Computed properties of In3GaAl2N6 (C2)

The starting structure is that of AlN (F-43m), with 1/2 of the Al replaced by In and 1/6 of the Al replaced by Ga in one ordered arrangement.

How was it computed?
Our DFT code relaxed the cell in HSE06, with our DFT code's soft PAW datasets, plane waves to 420 eV, Gaussian smearing of 0.02 eV. A copy was also relaxed with r2SCAN (our DFT code) and the machine-learned potential PET-OMat-S+D3(BJ).

Computing times, on virtual CPUs of a shared AMD EPYC server
Method | k-points | One run
HSE06 (our DFT code) | 6×6×4 | 2.4 min on 2 CPUs
r2SCAN (our DFT code) | 6×6×4 | 96 s on 1 CPU
MS0 (VASP) | 6×6×4 | not given
r2SCAN+D3(BJ) (our DFT code) | 6×6×4 | 57 s on 1 CPU
HSEsol (our DFT code) | 3×3×2 | 52 s on 1 CPU
PET-OMat-S+D3(BJ) | n/a | under 1 s on 1 CPU
One run is the wall time to compute the 12-atom cell from scratch, at fixed geometry with those k-points, plus any analysis of its bands, orbitals and charges, which differs between methods.

Where are the atoms?
data_In3GaAl2N6
_symmetry_space_group_name_H-M 'C2'
_symmetry_Int_Tables_number 5
_cell_length_a 10.399
_cell_length_b 4.685
_cell_length_c 6.662
_cell_angle_alpha 90
_cell_angle_beta 107.92
_cell_angle_gamma 90
loop_
_atom_site_label
_atom_site_fract_x
_atom_site_fract_y
_atom_site_fract_z
N1 0.0182 0.0775 0.2761
N2 0.3324 0.0602 0.4382
N3 0.1693 0.6181 0.1046
Al1 0.3285 0.331 0.6546
Ga1 0 0.329 0.5
In1 0.3367 0.332 0.1808
In2 0 0.3335 0

What does the calculation predict?
Method | Band gap (eV) | Formation energy (eV/atom) | Volume per atom (Å³) | Bulk modulus (GPa)
HSE06 | 2.19 | −0.501 | 12.87 | n/a
r2SCAN | 1.44 | −0.646 | 12.94 | n/a
PET-OMat-S+D3(BJ) | n/a | −0.598 | 13.03 | 154

In HSE06 the gap is direct.

What is known of its stability?
At 0 K, PBEsol in our DFT code finds no imaginary vibration at the zone centre.